TiNbVSi6 (P2)

This crystal was derived from TaNbVSi6 (P2; itself made from TaSi2 by substitution) by replacing Ta by Ti.

Method
The geometry is from PBE (VASP, 500 eV cutoff) under symmetry constraints. Values from the machine-learned potential SevenNet-l3i5 follow a separate relaxation.

Computing times, on virtual CPUs of a shared server
Method | k-points | One run
PBE (VASP) | 8×5×8 | 4.3 min on 2 CPUs
SevenNet-l3i5 | n/a | under 1 s on 1 CPU
One run is the wall time to compute the 9-atom cell from scratch, at fixed geometry with those k-points, plus any analysis of its bands, orbitals and charges, which differs between methods.

The density of states is a broadened average over interpolated bands, and can be 20% or more from the value at the Fermi level itself.

Properties
Method | Formation energy (eV/atom) | Volume per atom (Å³) | Bulk modulus (GPa) | Density of states at E_F (states/eV per atom)
PBE | −0.526 | 13.92 | n/a | 0.30
SevenNet-l3i5 | −0.522 | 13.97 | 169 | n/a

It has no band gap in PBE, and the states at the Fermi level are mainly V d and Ti d.

Stability
At 0 K, SevenNet-l3i5 finds no imaginary vibration in a supercell of 72 atoms.

Structure
data_TiNbVSi6
_symmetry_space_group_name_H-M 'P2'
_symmetry_Int_Tables_number 3
_cell_length_a 4.692
_cell_length_b 6.517
_cell_length_c 4.714
_cell_angle_alpha 90
_cell_angle_beta 119.68
_cell_angle_gamma 90
loop_
_atom_site_label
_atom_site_fract_x
_atom_site_fract_y
_atom_site_fract_z
Si1 0.1603 0.9977 0.3253
Si2 0.8336 0.3293 0.1603
Si3 0.3168 0.673 0.1532
V1 0.5 0.0001 0
Nb1 0.5 0.3349 0.5
Ti1 0 0.665 0.5